Relaxed structures: Ag2O

In strained Ag2O, one O atom in 8 was replaced by H, N or As. All runs used one cell of 24 atoms, in which the atoms and the lattice normal to the strained plane relaxed.

Ag2O (P42/nnm), under -1.6% of biaxial strain in the (001) plane, relaxed in PBE (VASP):
{"group": "P4_2/nnm", "origin": 2, "cell": {"a": 4.739, "c": 4.944}, "sites": [["Ag", "4f", 0, 0, 0], ["O", "2b", 0.25, 0.75, 0.75]]}

H substituting for O in Ag2O (P42/nnm), under -1.6% of biaxial strain in the (001) plane, 1 in 8, relaxed in PBE (VASP):
{"group": "I-42m", "cell": {"a": 9.479, "c": 9.592}, "sites": [["Ag", "8i", 0.1134, 0.1134, 0.8961], ["Ag", "8i", 0.1287, 0.1287, 0.3774], ["Ag", "16j", 0.1249, 0.3722, 0.6276], ["H", "2a", 0, 0, 0], ["O", "2b", 0, 0, 0.5], ["O", "4c", 0, 0.5, 0], ["O", "8i", 0.2399, 0.2399, 0.7602]]}

N substituting for O in Ag2O (P42/nnm), under -1.6% of biaxial strain in the (001) plane, 1 in 8, relaxed in PBE (VASP):
{"group": "I-42m", "cell": {"a": 9.479, "c": 9.782}, "sites": [["Ag", "8i", 0.1215, 0.1215, 0.8786], ["Ag", "8i", 0.1261, 0.1261, 0.3757], ["Ag", "16j", 0.1252, 0.3744, 0.6258], ["N", "2a", 0, 0, 0], ["O", "2b", 0, 0, 0.5], ["O", "4c", 0, 0.5, 0], ["O", "8i", 0.2473, 0.2473, 0.7527]]}

As substituting for O in Ag2O (P42/nnm), under -1.6% of biaxial strain in the (001) plane, 1 in 8, relaxed in PBE (VASP):
{"group": "I-42m", "cell": {"a": 9.479, "c": 10.478}, "sites": [["Ag", "8i", 0.1164, 0.1164, 0.3678], ["Ag", "8i", 0.1423, 0.1423, 0.8572], ["Ag", "16j", 0.1127, 0.3603, 0.1152], ["As", "2a", 0, 0, 0], ["O", "2b", 0, 0, 0.5], ["O", "4c", 0, 0.5, 0], ["O", "8i", 0.2315, 0.2315, 0.2347]]}
